Relaxed structures: Sc4Pd2CuIn

One point defect at a time was put into Sc4Pd2CuIn: Sc-on-Cu antisite; In-on-Pd antisite. The perfect cell has 32 atoms. Its lattice was held, and the atoms relaxed.

Sc4Pd2CuIn (R-3m), relaxed in r2SCAN+SOC:
{"group": "R-3m", "cell": {"a": 4.734, "c": 23.16}, "sites": [["Cu", "3a", 0, 0, 0], ["In", "3b", 0, 0, 0.5], ["Pd", "6c", 0, 0, 0.2453], ["Sc", "6c", 0, 0, 0.1175], ["Sc", "6c", 0, 0, 0.369]]}

A neutral Sc-on-Cu antisite in Sc4Pd2CuIn (R-3m), 32-atom cell, relaxed in r2SCAN:
{"group": "R-3m", "cell": {"a": 9.47, "c": 23.163}, "sites": [["Cu", "9e", 0, 0.5, 0], ["In", "3b", 0, 0, 0.5], ["In", "9d", 0, 0.5, 0.5], ["Pd", "6c", 0, 0, 0.242], ["Pd", "18h", 0.0191, 0.5095, 0.7493], ["Sc", "3a", 0, 0, 0], ["Sc", "6c", 0, 0, 0.1243], ["Sc", "6c", 0, 0, 0.3717], ["Sc", "18h", 0.0059, 0.5029, 0.1178], ["Sc", "18h", 0.0199, 0.5099, 0.3697]]}

A neutral Sc-on-Cu antisite in Sc4Pd2CuIn (R-3m), 32-atom cell, relaxed in PBEsol:
{"group": "R-3m", "cell": {"a": 9.385, "c": 22.963}, "sites": [["Cu", "9e", 0, 0.5, 0], ["In", "3b", 0, 0, 0.5], ["In", "9d", 0, 0.5, 0.5], ["Pd", "6c", 0, 0, 0.2422], ["Pd", "18h", 0.0153, 0.5076, 0.7507], ["Sc", "3a", 0, 0, 0], ["Sc", "6c", 0, 0, 0.1237], ["Sc", "6c", 0, 0, 0.3713], ["Sc", "18h", 0.005, 0.5025, 0.1178], ["Sc", "18h", 0.0179, 0.5089, 0.3695]]}

A neutral Sc-on-Cu antisite in Sc4Pd2CuIn (R-3m), 32-atom cell, relaxed in r2SCAN+SOC:
{"group": "R-3m", "cell": {"a": 9.468, "c": 23.16}, "sites": [["Cu", "9e", 0, 0.5, 0], ["In", "3b", 0, 0, 0.5], ["In", "9d", 0, 0.5, 0.5], ["Pd", "6c", 0, 0, 0.242], ["Pd", "18h", 0.0192, 0.5096, 0.7491], ["Sc", "3a", 0, 0, 0], ["Sc", "6c", 0, 0, 0.1243], ["Sc", "6c", 0, 0, 0.3717], ["Sc", "18h", 0.0059, 0.503, 0.1178], ["Sc", "18h", 0.0199, 0.51, 0.3697]]}

A neutral In-on-Pd antisite in Sc4Pd2CuIn (R-3m), 32-atom cell, relaxed in r2SCAN (doubtful: the result may have an error that comes from the set-up or the analysis):
{"group": "R3m", "cell": {"a": 9.47, "c": 23.163}, "sites": [["Cu", "3a", 0, 0, 0.9935], ["Cu", "9b", 0.0077, 0.5038, 0.9974], ["In", "3a", 0, 0, 0.248], ["In", "3a", 0, 0, 0.4977], ["In", "9b", 0.1694, 0.3388, 0.8333], ["Pd", "3a", 0, 0, 0.7555], ["Pd", "9b", 0.1693, 0.3386, 0.0909], ["Pd", "9b", 0.1702, 0.3405, 0.5812], ["Sc", "3a", 0, 0, 0.1101], ["Sc", "3a", 0, 0, 0.3728], ["Sc", "3a", 0, 0, 0.6317], ["Sc", "3a", 0, 0, 0.8786], ["Sc", "9b", 0.0047, 0.5023, 0.3694], ["Sc", "9b", 0.009, 0.5045, 0.6328], ["Sc", "9b", 0.1679, 0.3359, 0.4507], ["Sc", "9b", 0.1736, 0.3472, 0.215]]}

A neutral In-on-Pd antisite in Sc4Pd2CuIn (R-3m), 32-atom cell, relaxed in PBEsol (doubtful: the result may have an error that comes from the set-up or the analysis):
{"group": "R3m", "cell": {"a": 9.385, "c": 22.963}, "sites": [["Cu", "3a", 0, 0, 0.9942], ["Cu", "9b", 0.0078, 0.5039, 0.9975], ["In", "3a", 0, 0, 0.2479], ["In", "3a", 0, 0, 0.4981], ["In", "9b", 0.1691, 0.3382, 0.8334], ["Pd", "3a", 0, 0, 0.7554], ["Pd", "9b", 0.169, 0.338, 0.0907], ["Pd", "9b", 0.1694, 0.3388, 0.5809], ["Sc", "3a", 0, 0, 0.1108], ["Sc", "3a", 0, 0, 0.3728], ["Sc", "3a", 0, 0, 0.6318], ["Sc", "3a", 0, 0, 0.8789], ["Sc", "9b", 0.0039, 0.5019, 0.3695], ["Sc", "9b", 0.0082, 0.5041, 0.6326], ["Sc", "9b", 0.1679, 0.3358, 0.4507], ["Sc", "9b", 0.1731, 0.3462, 0.2148]]}

A neutral In-on-Pd antisite in Sc4Pd2CuIn (R-3m), 32-atom cell, relaxed in r2SCAN+SOC (doubtful: the result may have an error that comes from the set-up or the analysis):
{"group": "R3m", "cell": {"a": 9.468, "c": 23.16}, "sites": [["Cu", "3a", 0, 0, 0.9935], ["Cu", "9b", 0.0077, 0.5038, 0.9974], ["In", "3a", 0, 0, 0.2481], ["In", "3a", 0, 0, 0.4977], ["In", "9b", 0.1694, 0.3388, 0.8333], ["Pd", "3a", 0, 0, 0.7555], ["Pd", "9b", 0.1692, 0.3385, 0.0909], ["Pd", "9b", 0.1702, 0.3404, 0.5813], ["Sc", "3a", 0, 0, 0.1101], ["Sc", "3a", 0, 0, 0.3728], ["Sc", "3a", 0, 0, 0.6317], ["Sc", "3a", 0, 0, 0.8786], ["Sc", "9b", 0.0047, 0.5023, 0.3695], ["Sc", "9b", 0.009, 0.5045, 0.6328], ["Sc", "9b", 0.1679, 0.3358, 0.4507], ["Sc", "9b", 0.1736, 0.3471, 0.2149]]}
